Relaxed structures: Ca3V2O8

A uniaxial stress strained Ca3V2O8 along [010]. Positive strain is tensile. The atoms and the rest of the lattice relaxed, so that the only stress is the imposed one.

Ca3V2O8 (C2/m), relaxed in r2SCAN (VASP):
{"group": "C2/m", "cell": {"a": 9.8, "b": 5.506, "c": 6.88, "beta": 114.51}, "sites": [["Ca", "2a", 0, 0, 0], ["Ca", "4i", 0.178, 0, 0.5861], ["O", "4i", 0.1819, 0.5, 0.0601], ["O", "4i", 0.2418, 0.5, 0.6946], ["O", "8j", 0.0006, 0.2406, 0.2962], ["V", "4i", 0.1044, 0.5, 0.791]]}

Ca3V2O8 (C2/m), -0.75% uniaxial strain along [010], relaxed in r2SCAN (VASP):
{"group": "C2/m", "cell": {"a": 9.826, "b": 5.465, "c": 6.895, "beta": 114.58}, "sites": [["Ca", "2a", 0, 0, 0], ["Ca", "4i", 0.1781, 0, 0.5864], ["O", "4i", 0.1816, 0.5, 0.0601], ["O", "4i", 0.2418, 0.5, 0.6943], ["O", "8j", 0.0005, 0.24, 0.2965], ["V", "4i", 0.1051, 0.5, 0.7913]]}

Ca3V2O8 (C2/m), -0.75% uniaxial strain along [010], relaxed in PBEsol (Quantum ESPRESSO):
{"group": "C2/m", "cell": {"a": 9.86, "b": 5.435, "c": 6.796, "beta": 114.19}, "sites": [["Ca", "2a", 0, 0, 0], ["Ca", "4i", 0.1739, 0, 0.5839], ["O", "4i", 0.1824, 0.5, 0.0641], ["O", "4i", 0.2437, 0.5, 0.6935], ["O", "8j", 0.0031, 0.2385, 0.7056], ["V", "4i", 0.1077, 0.5, 0.7932]]}

Ca3V2O8 (C2/m), -1.5% uniaxial strain along [010], relaxed in r2SCAN (VASP):
{"group": "C2/m", "cell": {"a": 9.852, "b": 5.424, "c": 6.909, "beta": 114.65}, "sites": [["Ca", "2a", 0, 0, 0], ["Ca", "4i", 0.1782, 0, 0.5866], ["O", "4i", 0.1813, 0.5, 0.0601], ["O", "4i", 0.2418, 0.5, 0.6939], ["O", "8j", 0.0002, 0.2394, 0.2967], ["V", "4i", 0.1057, 0.5, 0.7915]]}

Ca3V2O8 (C2/m), -1.5% uniaxial strain along [010], relaxed in PBEsol (Quantum ESPRESSO):
{"group": "C2/m", "cell": {"a": 9.882, "b": 5.394, "c": 6.812, "beta": 114.27}, "sites": [["Ca", "2a", 0, 0, 0], ["Ca", "4i", 0.1742, 0, 0.5841], ["O", "4i", 0.1823, 0.5, 0.0641], ["O", "4i", 0.2435, 0.5, 0.693], ["O", "8j", 0.003, 0.238, 0.7053], ["V", "4i", 0.1082, 0.5, 0.7934]]}

Ca3V2O8 (C2/m), -2.25% uniaxial strain along [010], relaxed in r2SCAN (VASP):
{"group": "C2/m", "cell": {"a": 9.876, "b": 5.382, "c": 6.925, "beta": 114.72}, "sites": [["Ca", "2a", 0, 0, 0], ["Ca", "4i", 0.1784, 0, 0.5868], ["O", "4i", 0.181, 0.5, 0.06], ["O", "4i", 0.2417, 0.5, 0.6936], ["O", "8j", 0.0002, 0.2389, 0.297], ["V", "4i", 0.1063, 0.5, 0.7918]]}

Ca3V2O8 (C2/m), -2.25% uniaxial strain along [010], relaxed in PBEsol (Quantum ESPRESSO):
{"group": "C2/m", "cell": {"a": 9.904, "b": 5.352, "c": 6.829, "beta": 114.35}, "sites": [["Ca", "2a", 0, 0, 0], ["Ca", "4i", 0.1745, 0, 0.5843], ["O", "4i", 0.1822, 0.5, 0.064], ["O", "4i", 0.2433, 0.5, 0.6925], ["O", "8j", 0.003, 0.2376, 0.705], ["V", "4i", 0.1088, 0.5, 0.7936]]}

Ca3V2O8 (C2/m), -2.25% uniaxial strain along [010], other dimensions held, relaxed in r2SCAN (VASP):
{"group": "C2/m", "cell": {"a": 9.802, "b": 5.382, "c": 6.88, "beta": 114.5}, "sites": [["Ca", "2a", 0, 0, 0], ["Ca", "4i", 0.1791, 0, 0.5869], ["O", "4i", 0.1804, 0.5, 0.0606], ["O", "4i", 0.2418, 0.5, 0.6936], ["O", "8j", 0.0015, 0.2388, 0.2976], ["V", "4i", 0.1052, 0.5, 0.7915]]}

Ca3V2O8 (C2/m), -2.25% uniaxial strain along [010], other dimensions held, relaxed in PBEsol (Quantum ESPRESSO):
{"group": "C2/m", "cell": {"a": 9.837, "b": 5.352, "c": 6.781, "beta": 114.11}, "sites": [["Ca", "2a", 0, 0, 0], ["Ca", "4i", 0.1748, 0, 0.5844], ["O", "4i", 0.181, 0.5, 0.0648], ["O", "4i", 0.2435, 0.5, 0.6927], ["O", "8j", 0.0019, 0.2373, 0.7044], ["V", "4i", 0.1076, 0.5, 0.7933]]}
